Relaxed structures: ZnHgGe2P3As

In ZnHgGe2P3As, every Zn atom was replaced by Cu or Cd. Each began in the structure of ZnHgGe2P3As, and the atoms and the lattice relaxed within its symmetry.

ZnHgGe2P3As (P1), relaxed in r2SCAN (VASP):
8
Lattice="6.1448 -2.8057 0.0438 6.1511 2.8194 0.0437 -2.6015 -0.003 5.0149" pbc="T T T"
Hg 10.354 0.007 0.735
P 2.324 1.268 1.345
Ge 6.713 -0.077 1.964
P 4.868 -1.362 2.638
Ge 2.984 -0.082 3.139
P 7.28 1.414 3.702
Zn -0.673 -0.009 4.369
As 3.631 1.291 5.024

CuHgGe2P3As (P1), relaxed in PBEsol (VASP):
8
Lattice="6.0893 -2.7433 0.0829 6.1005 2.7677 0.0735 -2.5502 -0.0136 4.9319" pbc="T T T"
Hg 10.264 0.016 0.784
P 2.305 1.198 1.255
Ge 6.657 -0.078 1.98
P 4.854 -1.41 2.699
Ge 2.964 -0.086 3.104
P 7.166 1.425 3.734
Cu -0.62 0.002 4.308
As 3.698 1.328 4.951

CdHgGe2P3As (P1), relaxed in PBEsol (VASP):
8
Lattice="6.1968 -2.8757 -0.0017 6.1929 2.8676 0.0023 -2.6577 0.0054 5.137" pbc="T T T"
As 6.192 1.251 0.001
Hg 10.424 -0.004 0.675
P 2.343 1.357 1.439
Ge 6.753 -0.089 1.955
P 4.869 -1.334 2.571
Ge 2.987 -0.084 3.181
P 7.389 1.358 3.694
Cd -0.703 -0.011 4.467

CdHgGe2P3As (P1), held on the lattice of ZnHgGe2P3As, relaxed in r2SCAN (VASP):
8
Lattice="6.1447 -2.8056 0.0437 6.151 2.8193 0.0436 -2.6015 -0.003 5.0148" pbc="T T T"
As 6.149 1.23 0.043
Hg 10.34 0.012 0.74
P 2.333 1.327 1.434
Ge 6.715 -0.075 1.96
P 4.85 -1.283 2.554
Ge 2.986 -0.078 3.142
P 7.372 1.339 3.66
Cd -0.666 -0.019 4.368

CdHgGe2P3As (P1), held on the lattice of ZnHgGe2P3As, relaxed in PBEsol (VASP):
8
Lattice="6.1354 -2.7934 0.0513 6.1409 2.8052 0.0514 -2.591 -0.0024 4.9949" pbc="T T T"
As 6.14 1.247 0.051
Hg 10.319 0.01 0.757
P 2.333 1.315 1.417
Ge 6.707 -0.076 1.96
P 4.846 -1.29 2.552
Ge 2.985 -0.077 3.138
P 7.361 1.327 3.672
Cd -0.651 -0.019 4.345
